Crystal record: In3P2As (Pm)

The starting structure is that of InP (F-43m), with 1/3 of the P replaced by As in one ordered arrangement.

The geometry is from PBEsol (VASP, 450 eV cutoff) under symmetry constraints. Single-point runs followed with LDA (GPAW). Values from the machine-learned potential PET-OMat-S follow a separate relaxation.

Computing times, on virtual CPUs of a shared server
Method | k-points | One run
PBEsol (VASP) | 4×7×3 | not given
LDA (GPAW) | 4×7×3 | 3.2 min on 4 CPUs
PET-OMat-S | n/a | under 1 s on 1 CPU
One run is the wall time to compute the 12-atom cell from scratch, at fixed geometry with those k-points, plus any analysis of its bands, orbitals and charges, which differs between methods.

The formation energy's elemental references include orthorhombic P.

data_In3P2As
_symmetry_space_group_name_H-M 'Pm'
_symmetry_Int_Tables_number 6
_cell_length_a 7.284
_cell_length_b 4.206
_cell_length_c 10.3
_cell_angle_alpha 90
_cell_angle_beta 90.03
_cell_angle_gamma 90
loop_
_atom_site_label
_atom_site_fract_x
_atom_site_fract_y
_atom_site_fract_z
P1 0.9978 0 0.7498
P2 0.6695 0 0.0862
P3 0.8343 0.5 0.4165
P4 0.1637 0.5 0.0795
As1 0.3325 0 0.4143
As2 0.5026 0.5 0.7537
In1 0.9987 0 0.9978
In2 0.327 0 0.669
In3 0.6739 0 0.3336
In4 0.5009 0.5 0.0086
In5 0.8399 0.5 0.6642
In6 0.1594 0.5 0.3268

At 0 K, PET-OMat-S finds no imaginary vibration in a supercell of 24 atoms.

Method | Band gap (eV) | Formation energy (eV/atom) | Volume per atom (Å³) | Bulk modulus (GPa)
PBEsol | 0.19 | −0.196 | 26.30 | n/a
PET-OMat-S | n/a | −0.228 | 27.48 | 54
LDA | 0.05 | n/a | n/a | n/a

The PBEsol gap is so narrow that the bands may be crossed or inverted.